Relaxed structures: Ga2O3

In Ga2O3, a fraction x of the Ga atoms was replaced by Al. Every composition used one cell of 10 atoms with 4 of these sites, and the atoms and the lattice relaxed.

Ga2O3 (C2/m), relaxed in LDA (GPAW):
{"group": "C2/m", "cell": {"a": 12.263, "b": 3.053, "c": 5.829, "beta": 103.75}, "sites": [["Ga", "4i", 0.0924, 0, 0.2973], ["Ga", "4i", 0.1595, 0.5, 0.8166], ["O", "4i", 0.0033, 0.5, 0.2457], ["O", "4i", 0.17, 0, 0.6126], ["O", "4i", 0.1727, 0, 0.0583]]}

AlGa3O6 (Cm), relaxed in r2SCAN (VASP):
{"group": "Cm", "cell": {"a": 12.202, "b": 3.019, "c": 5.768, "beta": 103.59}, "sites": [["Al", "2a", 0.4103, 0.5, 0.7064], ["Ga", "2a", 0.0904, 0, 0.2955], ["Ga", "2a", 0.1573, 0.5, 0.8153], ["Ga", "2a", 0.342, 0, 0.1864], ["O", "2a", 0.0038, 0.5, 0.2406], ["O", "2a", 0.1635, 0, 0.61], ["O", "2a", 0.1739, 0, 0.0634], ["O", "2a", 0.3289, 0.5, 0.9303], ["O", "2a", 0.3397, 0.5, 0.4003], ["O", "2a", 0.4902, 0, 0.7518]]}

AlGaO3 (C2/m), relaxed in r2SCAN (VASP):
{"group": "C2/m", "cell": {"a": 12.108, "b": 2.99, "c": 5.709, "beta": 103.47}, "sites": [["Al", "4i", 0.0895, 0, 0.2935], ["Ga", "4i", 0.1563, 0.5, 0.8139], ["O", "4i", 0.0101, 0.5, 0.2454], ["O", "4i", 0.1593, 0, 0.6], ["O", "4i", 0.1717, 0, 0.0696]]}

AlGaO3 (C2/m), relaxed in LDA (GPAW):
{"group": "C2/m", "cell": {"a": 12.05, "b": 2.99, "c": 5.698, "beta": 103.45}, "sites": [["Al", "4i", 0.0902, 0, 0.2947], ["Ga", "4i", 0.1567, 0.5, 0.8157], ["O", "4i", 0.0105, 0.5, 0.2462], ["O", "4i", 0.1619, 0, 0.6005], ["O", "4i", 0.1711, 0, 0.0671]]}

Al3GaO6 (Cm), relaxed in r2SCAN (VASP):
{"group": "Cm", "cell": {"a": 11.947, "b": 2.95, "c": 5.668, "beta": 103.77}, "sites": [["Al", "2a", 0.0925, 0, 0.2971], ["Al", "2a", 0.1569, 0.5, 0.8143], ["Al", "2a", 0.4122, 0.5, 0.7077], ["Ga", "2a", 0.3428, 0, 0.1834], ["O", "2a", 0.0101, 0.5, 0.2457], ["O", "2a", 0.1583, 0, 0.6092], ["O", "2a", 0.1698, 0, 0.061], ["O", "2a", 0.3245, 0.5, 0.924], ["O", "2a", 0.3381, 0.5, 0.4005], ["O", "2a", 0.4949, 0, 0.7572]]}
